Computed properties of Mg4Ir8Al3Si (Pm-3m)

This crystal was derived from MgRh2Si (Fm-3m) by replacing 75% of the Si by Al in an ordered pattern, then replacing Rh by Ir.

We optimised the atoms and lattice with plane-wave r2SCAN in our DFT code, keeping the symmetry. We then ran the hybrid HSE06 (our DFT code) on the result. For comparison we relaxed it with PBEsol (our DFT code).

Computing times, on virtual CPUs of a shared Intel Xeon server
Method | k-points | One run
r2SCAN (our DFT code) | 5×5×5 | 72 s on 1 CPU
r2SCAN (VASP) | 5×5×5 | not given
PBEsol (our DFT code) | 5×5×5 | 34 s on 1 CPU
OFR2 (VASP) | 5×5×5 | not given
r2SCAN+rVV10 (our DFT code) | 5×5×5 | 39 s on 1 CPU
HSE06 (our DFT code) | 5×5×5 | 2.6 min on 6 CPUs
One run is the wall time to compute the 16-atom cell from scratch, at fixed geometry with those k-points, plus any analysis of its bands, orbitals and charges, which differs between methods.

HSE06 tends to make a metal's bands too wide and its moments too large, so a GGA is often nearer to measurement. The density of states is a broadened average over interpolated bands, and can be 20% or more from the value at the Fermi level itself.

data_Mg4Ir8Al3Si
_symmetry_space_group_name_H-M 'Pm-3m'
_symmetry_Int_Tables_number 221
_cell_length_a 6.035
_cell_length_b 6.035
_cell_length_c 6.035
_cell_angle_alpha 90
_cell_angle_beta 90
_cell_angle_gamma 90
loop_
_atom_site_label
_atom_site_fract_x
_atom_site_fract_y
_atom_site_fract_z
Mg1 0 0 0.5
Mg2 0.5 0.5 0.5
Al1 0 0.5 0.5
Si1 0 0 0
Ir1 0.2468 0.2468 0.2468

Property | Method and value
Formation energy (eV/atom) | r2SCAN gives −0.746, PBEsol gives −0.643
Volume per atom (Å³) | r2SCAN gives 13.74, PBEsol gives 13.67
Bulk modulus (GPa) | PBEsol gives 212
Density of states within 0.4 eV of E_F (states/eV per atom) | r2SCAN gives 0.23, HSE06 gives 0.19, PBEsol gives 0.26
Shear modulus (GPa) | PBEsol gives 117
Debye temperature from elasticity (K) | PBEsol gives 411

It has no band gap in r2SCAN, and the states at the Fermi level are mainly Ir d. It has none in HSE06 either. With 7×7×7 k-points in place of 5×5×5, r2SCAN gives a density of states within 0.4 eV of E_F of 0.18 states/eV per atom. The machine-learned potential SevenNet-l3i5 disagrees on the shear modulus, giving 63 GPa.

At 0 K, PBEsol finds no imaginary vibration at the zone centre.